Tetragonal Fe2InS2 from first principles

This crystal was modelled from Fe2TlS2 (I4/mmm) by replacing Tl by In.

r2SCAN: meta-GGA DFT (VASP), gave the structure
HSE06: hybrid DFT (VASP), at the r2SCAN geometry
PBEsol: plane-wave DFT (Quantum ESPRESSO), relaxed for itself
PET-OMat-S: machine-learned potential, relaxed for itself

Computing times, on virtual CPUs of a shared Intel Xeon server
Method | k-points | One run
r2SCAN (VASP) | 10×10×10 | not given
r2SCAN (GPAW) | 10×10×10 | 3.8 min on 8 CPUs
PBEsol (Quantum ESPRESSO) | 10×10×10 | not given
SCAN (VASP) | 10×10×10 | not given
MS-PBEl (VASP) | 10×10×10 | not given
HSE06 (VASP) | 8×8×8 | not given
PET-OMat-S | n/a | under 1 s on 1 CPU
PBEsol+DMFT (w2dynamics) | 12×12×12 | not given
One run is the wall time to compute the 5-atom cell from scratch, at fixed geometry with those k-points, plus any analysis of its bands, orbitals and charges, which differs between methods. HSE06 (VASP) takes its exact exchange from every second k-point along each axis. DMFT's k-points and times are for primitive cells, which can have fewer atoms, and one run covers its bands and all the iterations of its loop.

The properties listed below are for a state with no moment on Fe. The formation energy's elemental references include the S8 molecule. HSE06 tends to make a metal's bands too wide and its moments too large, so a GGA is often nearer to measurement. The density of states is a broadened average over interpolated bands, and can be 20% or more from the value at the Fermi level itself.

The crystal is tetragonal (I4/mmm). Its primitive cell in POSCAR format:
Fe2InS2
1.0
0 -3.6403 0
-3.6403 0 0
1.8201 -1.8201 -6.4961
S Fe In
2 2 1
Direct
0.3395 0.6605 0.3209
0.6605 0.3395 0.6791
0.75 0.75 0.5
0.25 0.25 0.5
0 0 0

Property | r2SCAN | HSE06 | PBEsol | PET-OMat-S
Formation energy (eV/atom) | −0.205 | n/a | −0.450 | −0.359
Volume per atom (Å³) | 17.22 | n/a | 16.43 | 17.93
Bulk modulus (GPa) | n/a | n/a | n/a | 48
Density of states at E_F (states/eV per atom) | 0.32 | 0.20 | 0.30 | n/a

It has no band gap in r2SCAN, and the states at the Fermi level are mainly Fe d. It has none in HSE06 either. Dynamical mean-field theory (PBEsol+DMFT in w2dynamics; U = 6.6 eV and J = 0.82 eV on Fe d; a static U of 3 eV on S p) describes the paramagnet at 600 K. Such results depend on U and J, and some true Mott insulators stay metals. The paramagnet is a Fermi liquid. It has a mass enhancement of 1.3 and no large unscreened d moment.

At 0 K, PET-OMat-S finds a vibration that is very soft or unstable.